Relaxed structures: Y3VO6

In Y3VO6, one O atom in 24 (site 2 of 2) was replaced by N or Cl. All runs used one cell of 40 atoms, in which the atoms and the lattice relaxed.

Y3VO6 (R-3), spin-polarized, relaxed in r2SCAN:
{"group": "R-3", "cell": {"a": 9.382, "c": 10.677}, "sites": [["O", "18f", 0.0278, 0.1848, 0.8854], ["O", "18f", 0.0281, 0.2034, 0.4025], ["V", "3a", 0, 0, 0], ["V", "3b", 0, 0, 0.5], ["Y", "18f", 0.0429, 0.268, 0.2013]]}

Y3VO6 (R-3), spin-polarized, relaxed in PBEsol:
{"group": "R-3", "cell": {"a": 9.334, "c": 10.551}, "sites": [["O", "18f", 0.0282, 0.1851, 0.8869], ["O", "18f", 0.0288, 0.204, 0.4031], ["V", "3a", 0, 0, 0], ["V", "3b", 0, 0, 0.5], ["Y", "18f", 0.043, 0.2677, 0.2003]]}

N substituting for O (site 2 of 2) in Y3VO6 (R-3), 1 in 24, spin-polarized, relaxed in r2SCAN:
40
Lattice="-0.005 -5.4015 -7.1223 4.6907 -2.7308 7.1482 -4.6719 -2.7256 7.1378" pbc="T T T"
O -1.062 -6.837 -2.778
O 1.748 -5.659 -2.798
N -0.653 -3.913 -2.844
V -0.077 -5.236 -1.919
O 1.074 -3.988 -0.758
O 0.728 -7.148 -0.685
O -1.739 -5.175 -0.714
V 0.002 -0.009 -0.007
O 3.1 -7.921 1.242
O -3.664 -6.852 1.211
O 0.608 -1.507 1.224
Y 0.863 -7.611 1.443
Y -2.285 -5.073 1.433
Y 1.448 -3.595 1.407
Y 3.831 -5.942 2.093
Y -2.38 -8.483 2.188
Y -1.442 -1.822 2.189
O -0.996 -6.702 2.382
O 1.604 -5.645 2.352
O -0.598 -3.911 2.358
V 0.015 -5.426 3.589
O 0.619 -6.935 4.83
O -1.584 -5.199 4.805
O 1.001 -4.173 4.812
Y 1.469 -9.017 5.02
Y -3.8 -4.877 4.981
Y 2.362 -2.375 5.01
Y -1.453 -7.266 5.722
Y 2.293 -5.776 5.781
Y -0.823 -3.237 5.761
O -0.595 -9.351 5.94
O 3.697 -4.016 5.909
O -3.07 -2.947 5.913
O -1.091 -6.863 7.867
O 1.776 -5.666 7.919
O -0.687 -3.802 7.915
V 0 -5.437 8.949
O 0.686 -7.105 9.975
O -1.767 -5.22 9.973
O 1.113 -4.014 10.002

N substituting for O (site 2 of 2) in Y3VO6 (R-3), 1 in 24, spin-polarized, relaxed in PBEsol:
40
Lattice="-0.0001 -5.3719 -7.0405 4.6658 -2.722 7.0677 -4.6475 -2.7116 7.0597" pbc="T T T"
O 1.744 -5.634 -2.76
N -0.646 -3.878 -2.813
O -1.059 -6.798 -2.746
V -0.07 -5.214 -1.891
O 0.721 -7.109 -0.678
O -1.726 -5.146 -0.704
O 1.077 -3.974 -0.744
O 3.084 -7.883 1.218
O -3.64 -6.817 1.188
O 0.6 -1.503 1.191
Y 0.859 -7.573 1.438
Y -2.271 -5.046 1.431
Y 1.443 -3.577 1.409
Y 3.816 -5.916 2.066
Y -1.434 -1.814 2.149
Y -2.367 -8.44 2.158
O 1.6 -5.62 2.342
O -0.989 -6.667 2.37
O -0.589 -3.892 2.352
V 0.017 -5.4 3.549
O -1.575 -5.174 4.741
O 0.998 -4.154 4.749
O 0.617 -6.906 4.754
Y -3.785 -4.856 4.937
Y 1.468 -8.977 4.972
Y 2.355 -2.365 4.965
Y -1.441 -7.225 5.653
Y 2.288 -5.755 5.701
Y -0.819 -3.225 5.689
O -0.585 -9.299 5.895
O 3.674 -3.998 5.858
O -3.054 -2.931 5.858
V -4.645 -2.72 7.051
O -1.078 -6.816 7.79
O 1.778 -5.652 7.832
O -0.686 -3.774 7.832
V 0.003 -5.414 8.849
O 0.685 -7.078 9.863
O -1.768 -5.188 9.861
O 1.104 -4.009 9.879

Cl substituting for O (site 2 of 2) in Y3VO6 (R-3), 1 in 24, spin-polarized, relaxed in r2SCAN:
40
Lattice="0.0248 -5.4136 -7.1106 4.7067 -2.8467 7.2001 -4.6728 -2.7983 7.196" pbc="T T T"
Cl -0.898 -4.066 -3.151
O 1.862 -5.813 -2.744
O -1.093 -7.042 -2.593
V 0.087 -5.628 -1.55
O 1.102 -3.87 -0.852
O 0.807 -7.312 -0.552
O -1.811 -5.148 -0.577
V 0.019 -0.09 0.042
O 3.138 -8.143 1.272
O -3.57 -6.997 1.258
Y 1.453 -3.609 1.334
O 0.612 -1.535 1.317
Y 0.932 -7.76 1.615
Y 3.852 -5.962 1.555
Y -2.226 -5.152 1.57
O 1.668 -5.685 2.215
Y -2.325 -8.619 2.311
Y -1.417 -1.845 2.345
O -0.531 -3.951 2.388
O -0.946 -6.812 2.501
V 0.126 -5.472 3.598
O -1.59 -5.224 4.736
O 0.679 -7.025 4.902
Y -3.799 -4.895 4.942
O 1.028 -4.268 4.937
Y 2.424 -2.473 5.079
Y 1.512 -9.163 5.241
Y -1.445 -7.292 5.637
O 3.73 -4.161 5.935
Y -0.827 -3.378 5.862
Y 2.217 -5.855 6.035
O -3.111 -3.055 5.967
O -0.593 -9.423 6.265
O -1.085 -6.835 7.764
O -0.646 -3.913 8.046
O 1.808 -5.773 8.141
V 0 -5.553 9.063
O 0.602 -7.343 9.955
O -1.742 -5.387 10.064
O 1.141 -4.114 10.196

Cl substituting for O (site 2 of 2) in Y3VO6 (R-3), 1 in 24, spin-polarized, relaxed in PBEsol:
40
Lattice="0.0392 -5.3778 -7.0092 4.6824 -2.848 7.1031 -4.6394 -2.7779 7.1015" pbc="T T T"
Cl -0.882 -4.065 -3.111
O 1.806 -5.781 -2.691
O -1.036 -6.951 -2.542
V 0.106 -5.602 -1.528
O 1.075 -3.92 -0.842
O -1.715 -5.126 -0.571
O 0.795 -7.204 -0.544
V 0.012 -0.082 0.016
O 3.111 -8.107 1.242
O -3.519 -6.935 1.215
O 0.597 -1.538 1.245
Y 1.459 -3.598 1.346
Y 3.85 -5.943 1.519
Y 0.935 -7.714 1.626
Y -2.185 -5.124 1.578
O 1.679 -5.654 2.217
Y -2.312 -8.563 2.262
Y -1.4 -1.83 2.291
O -0.504 -3.917 2.408
O -0.935 -6.785 2.518
V 0.139 -5.448 3.575
O -1.574 -5.2 4.686
O 0.705 -7.007 4.833
Y -3.771 -4.875 4.879
O 1.03 -4.244 4.909
Y 2.414 -2.473 5.013
Y 1.527 -9.122 5.194
Y -1.414 -7.256 5.547
O 3.708 -4.16 5.83
Y -0.823 -3.361 5.786
O -3.076 -3.032 5.863
Y 2.225 -5.831 5.952
O -0.573 -9.364 6.177
O -1.055 -6.773 7.663
O -0.652 -3.853 7.935
O 1.849 -5.791 8.046
V 0.021 -5.532 8.953
O 0.619 -7.348 9.829
O -1.768 -5.331 9.932
O 1.137 -4.132 10.055
